Relaxed structures: Mg3RhCu2In3

Films of Mg3RhCu2In3 with (10-10) faces were cut to different thicknesses. Each has the bulk's composition, and bare surfaces. Indices refer to the conventional cell of the ordered crystal (P-62m). The in-plane lattice was held at the bulk's, and all atoms relaxed.

Mg3RhCu2In3 (P-62m), relaxed in PBEsol:
{"group": "P-62m", "cell": {"a": 7.566, "c": 3.221}, "sites": [["Cu", "2c", "1/3", "2/3", 0], ["In", "3g", 0, 0.3775, 0.5], ["Mg", "3f", 0, 0.7254, 0], ["Rh", "1b", 0, 0, 0.5]]}

The (10-10) surface of Mg3RhCu2In3 (P-62m), 6.6 Å film, relaxed in r2SCAN:
9
Lattice="7.6384 0 0 0 3.198 0 0 0 17.947" pbc="T T F"
In 5.409 1.599 6.374
Cu 7.53 0 6.99
Mg 2.859 0 7.067
Mg 5.77 0 8.974
In 0.923 1.599 8.974
Rh 3.72 1.599 8.974
Mg 2.859 0 10.88
Cu 7.53 0 10.958
In 5.409 1.599 11.573

The (10-10) surface of Mg3RhCu2In3 (P-62m), 6.6 Å film, relaxed in PBEsol:
9
Lattice="7.5661 0 0 0 3.2213 0 0 0 17.947" pbc="T T F"
In 5.368 1.611 6.408
Cu 7.475 0 6.986
Mg 2.809 0 7.069
Mg 5.723 0 8.974
In 0.904 1.611 8.974
Rh 3.682 1.611 8.974
Mg 2.809 0 10.878
Cu 7.475 0 10.961
In 5.368 1.611 11.539

The (10-10) surface of Mg3RhCu2In3 (P-62m), 13.1 Å film, relaxed in r2SCAN:
18
Lattice="7.6384 0 0 0 3.198 0 0 0 24.4998" pbc="T T F"
In 5.435 1.599 6.415
Cu 7.537 0 6.94
Mg 2.87 0 7.063
In 0.934 1.599 8.895
Rh 3.791 1.599 8.918
Mg 5.86 0 9.011
Mg 2.749 0 10.722
Cu 7.618 0 11.155
In 5.217 1.599 11.474
In 1.398 1.599 13.025
Cu 3.799 0 13.345
Mg 6.568 0 13.778
Mg 2.04 0 15.488
In 4.754 1.599 15.605
Rh 7.611 1.599 15.582
Mg 6.689 0 17.437
Cu 3.717 0 17.56
In 1.616 1.599 18.084

The (10-10) surface of Mg3RhCu2In3 (P-62m), 13.1 Å film, relaxed in PBEsol:
18
Lattice="7.5661 0 0 0 3.2213 0 0 0 24.4998" pbc="T T F"
In 5.405 1.611 6.492
Cu 7.484 0 6.993
Mg 2.792 0 7.072
Rh 3.746 1.611 8.897
In 0.907 1.611 8.964
Mg 5.801 0 9.062
Mg 2.746 0 10.723
Cu 7.55 0 11.179
In 5.182 1.611 11.5
In 1.399 1.611 12.999
Cu 3.767 0 13.321
Mg 6.529 0 13.777
Mg 2.018 0 15.438
In 4.69 1.611 15.536
Rh 7.529 1.611 15.603
Mg 6.575 0 17.428
Cu 3.701 0 17.507
In 1.622 1.611 18.007

The (10-10) surface of Mg3RhCu2In3 (P-62m), 19.7 Å film, relaxed in r2SCAN:
27
Lattice="7.6384 0 0 0 3.198 0 0 0 31.0525" pbc="T T F"
In 5.441 1.599 6.367
Cu 7.549 0 6.902
Mg 2.888 0 7.035
In 0.949 1.599 8.86
Rh 3.797 1.599 8.906
Mg 5.868 0 8.961
Mg 2.747 0 10.712
Cu 7.625 0 11.101
In 5.232 1.599 11.428
In 1.412 1.599 13.03
Cu 3.802 0 13.309
Mg 6.575 0 13.723
Mg 2.079 0 15.526
In 4.735 1.599 15.526
Rh 7.628 1.599 15.526
Mg 6.575 0 17.33
Cu 3.802 0 17.744
In 1.412 1.599 18.023
In 5.232 1.599 19.624
Cu 7.625 0 19.952
Mg 2.747 0 20.34
Mg 5.868 0 22.091
Rh 3.797 1.599 22.146
In 0.949 1.599 22.193
Mg 2.888 0 24.017
Cu 7.549 0 24.15
In 5.441 1.599 24.685

The (10-10) surface of Mg3RhCu2In3 (P-62m), 19.7 Å film, relaxed in PBEsol:
27
Lattice="7.5661 0 0 0 3.2213 0 0 0 31.0525" pbc="T T F"
In 5.403 1.611 6.474
Cu 7.493 0 6.978
Mg 2.819 0 7.083
In 0.926 1.611 8.946
Rh 3.754 1.611 8.938
Mg 5.814 0 9.037
Mg 2.731 0 10.754
Cu 7.557 0 11.158
In 5.184 1.611 11.477
In 1.409 1.611 13.047
Cu 3.765 0 13.331
Mg 6.514 0 13.736
Mg 2.068 0 15.526
In 4.689 1.611 15.526
Rh 7.56 1.611 15.526
Mg 6.514 0 17.316
Cu 3.765 0 17.721
In 1.409 1.611 18.005
In 5.184 1.611 19.575
Cu 7.557 0 19.895
Mg 2.731 0 20.298
Mg 5.814 0 22.015
In 0.926 1.611 22.107
Rh 3.754 1.611 22.114
Mg 2.819 0 23.969
Cu 7.493 0 24.074
In 5.403 1.611 24.579
